Relaxed structures: SiO2

In SiO2, every Si atom was replaced by Ge or Sn. Each began in the structure of SiO2, and the atoms and the lattice relaxed within its symmetry.

SiO2 (Cc), relaxed in vdW-DF-cx (SIESTA):
{"group": "Cc", "cell": {"a": 4.893, "b": 8.228, "c": 8.036, "beta": 93.76}, "sites": [["O", "4a", 0.1482, 0.3183, 0.5238], ["O", "4a", 0.1643, 0.4143, 0.8415], ["O", "4a", 0.2457, 0.2831, 0.2079], ["O", "4a", 0.2513, 0.1084, 0.7751], ["Si", "4a", 0.0702, 0.2673, 0.7109], ["Si", "4a", 0.0775, 0.3932, 0.3385]]}

GeO2 (Cc), relaxed in PBE (VASP):
{"group": "Cc", "cell": {"a": 5.197, "b": 9.034, "c": 8.642, "beta": 91.37}, "sites": [["Ge", "4a", 0.4261, 0.1239, 0.1622], ["Ge", "4a", 0.4305, 0.2151, 0.7888], ["O", "4a", 0.2577, 0.3677, 0.7103], ["O", "4a", 0.2593, 0.2354, 0.2959], ["O", "4a", 0.3257, 0.1862, 0.9781], ["O", "4a", 0.3434, 0.0654, 0.667]]}

GeO2 (Cc), relaxed in vdW-DF-cx (SIESTA):
{"group": "Cc", "cell": {"a": 5.091, "b": 8.703, "c": 8.423, "beta": 91.6}, "sites": [["Ge", "4a", 0.0654, 0.2705, 0.7105], ["Ge", "4a", 0.0714, 0.3879, 0.3399], ["O", "4a", 0.172, 0.416, 0.8477], ["O", "4a", 0.1945, 0.3062, 0.5201], ["O", "4a", 0.2251, 0.2752, 0.1897], ["O", "4a", 0.2288, 0.1033, 0.7897]]}

SnO2 (Cc), relaxed in PBE (VASP):
{"group": "Cc", "cell": {"a": 5.741, "b": 10.108, "c": 9.584, "beta": 90.49}, "sites": [["O", "4a", 0.2607, 0.368, 0.7096], ["O", "4a", 0.2613, 0.2343, 0.2971], ["O", "4a", 0.3187, 0.184, 0.9787], ["O", "4a", 0.3447, 0.0666, 0.6664], ["Sn", "4a", 0.4271, 0.1219, 0.1616], ["Sn", "4a", 0.4303, 0.2153, 0.7889]]}

SnO2 (Cc), relaxed in vdW-DF-cx (SIESTA):
{"group": "Cc", "cell": {"a": 5.547, "b": 9.409, "c": 9.312, "beta": 90.01}, "sites": [["O", "4a", 0.1772, 0.3945, 0.6446], ["O", "4a", 0.2054, 0.3137, 0.98], ["O", "4a", 0.2175, 0.2912, 0.3136], ["O", "4a", 0.2249, 0.0789, 0.7178], ["Sn", "4a", 0.0647, 0.2556, 0.7924], ["Sn", "4a", 0.0675, 0.4041, 0.1539]]}
